Hexagonal Nb2TaMoP4 from first principles

This crystal was modelled from WMoP2 (P-6m2; itself made from MoP by substitution) by making a 2 + 2 superlattice of Mo and Ta (0001) planes, then replacing W by Nb.

How was it computed?
Structure relaxed by PBE in the program VASP. Relaxed separately: the machine-learned potential MACE-MPA-0.

Computing times, on virtual CPUs of a shared server
Method | k-points | One run
PBE (VASP) | 11×11×1 | 4.6 min on 2 CPUs
r2SCAN+rVV10 (VASP) | 11×11×1 | 37 min on 4 CPUs
MACE-MPA-0 | n/a | under 1 s on 1 CPU
One run is the wall time to compute the 16-atom cell from scratch, at fixed geometry with those k-points, plus any analysis of its bands, orbitals and charges, which differs between methods.

The density of states is a broadened average over interpolated bands, and can be 20% or more from the value at the Fermi level itself. The formation energy's elemental references include orthorhombic P.

Where are the atoms?
The crystal is hexagonal (P-6m2). Its primitive cell in POSCAR format:
Nb2TaMoP4
1.0
3.3024 0 0
-1.6512 2.8599 0
0 0 26.4245
P Ta Mo Nb
8 2 2 4
Direct
0.3333 0.6667 0.0594
0.3333 0.6667 0.3135
0.3333 0.6667 0.5672
0.3333 0.6667 0.8134
0.3333 0.6667 0.1865
0.3333 0.6667 0.4406
0.3333 0.6667 0.6866
0.3333 0.6667 0.9328
0 0 0.1231
0 0 0.3769
0 0 0.6269
0 0 0.8731
0 0 0.9962
0 0 0.25
0 0 0.5038
0 0 0.75

What does the calculation predict?
Property | PBE | MACE-MPA-0
Formation energy (eV/atom) | −0.910 | −0.881
Volume per atom (Å³) | 15.60 | 15.17
Bulk modulus (GPa) | n/a | 209
Density of states within 0.4 eV of E_F (states/eV per atom) | 0.34 | n/a

It has no band gap in PBE, and the states at the Fermi level are mainly Nb d and Mo d.

What is known of its stability?
At 0 K, MACE-MPA-0 finds no imaginary vibration in a supercell of 64 atoms.